Computed properties of ZnFe3S4 (P-43m)

This crystal was derived from CrNi3S4 (P-43m) by replacing Cr by Zn, then replacing Ni by Fe.

PBEsol: plane-wave DFT (VASP), gave the structure
MACE-MPA-0: machine-learned potential, relaxed for itself
r2SCAN: meta-GGA DFT (GPAW), relaxed for itself

Computing times, on virtual CPUs of a shared Intel Xeon server
Method | k-points | One run
PBEsol (VASP) | 7×7×7 | not given
r2SCAN (GPAW) | 7×7×7 | 3.3 min on 2 CPUs
OFR2 (VASP) | 7×7×7 | not given
MACE-MPA-0 | n/a | under 1 s on 1 CPU
PBEsol+DMFT (w2dynamics) | 12×12×12 | not given
One run is the wall time to compute the 8-atom cell from scratch, at fixed geometry with those k-points, plus any analysis of its bands, orbitals and charges, which differs between methods. DMFT's k-points and times are for primitive cells, which can have fewer atoms, and one run covers its bands and all the iterations of its loop.

The properties listed below are for a state without spin. A further run found that under PBEsol a magnetic state lies lower, so the missing moment comes from the set-up and isn't that functional's prediction. Bulk ZnFe3S4 was computed without spin, since parallel spins gain little or nothing in it. At its relaxed geometry under PBEsol, an antiparallel start keeps its moments and ends about 65 meV per magnetic atom lower, so the moment, gap and stability given are not the ground state's. The formation energy's elemental references include the S8 molecule. The density of states is a broadened average over interpolated bands, and can be 20% or more from the value at the Fermi level itself.

The crystal is cubic (P-43m). Its primitive cell in extended XYZ format, in Å:
8
Lattice="4.9118 0 0 0 4.9118 0 0 0 4.9118" pbc="T T T"
S 1.116 1.116 1.116
S 1.116 3.796 3.796
S 3.796 3.796 1.116
S 3.796 1.116 3.796
Zn 2.456 2.456 2.456
Fe 0 2.456 2.456
Fe 2.456 0 2.456
Fe 2.456 2.456 0

At 0 K, PBEsol finds no imaginary vibration at the zone centre.

Property | PBEsol | MACE-MPA-0 | r2SCAN
Formation energy (eV/atom) | −0.217 | −0.206 | −0.020
Volume per atom (Å³) | 14.81 | 18.12 | 15.58
Bulk modulus (GPa) | 83 | 38 | 76
Density of states at E_F (states/eV per atom) | 0.99 | n/a | 1.05
Shear modulus (GPa) | 24 | 12 | 24
Debye temperature from elasticity (K) | 298 | 219 | 302

It has no band gap in PBEsol, and the states at the Fermi level are mainly Fe d. LDA in the program Quantum ESPRESSO disagrees on the formation energy, giving −0.353 eV/atom. The hybrid HSE12 in the program VASP has no result, as it failed a test of convergence. The hybrid HSE06 in the program VASP has no result, as it failed a test of convergence. Dynamical mean-field theory (PBEsol+DMFT in w2dynamics; U = 6.6 eV and J = 0.82 eV on Fe d; a static U of 3 eV on S p) describes the paramagnet at 600 K. Such results depend on U and J, and some true Mott insulators stay metals. The paramagnet is a metal whose quasiparticles are damped, so its mass enhancement is rough. It has a mass enhancement of 2.5 and unscreened d moments of up to 1.2 μB.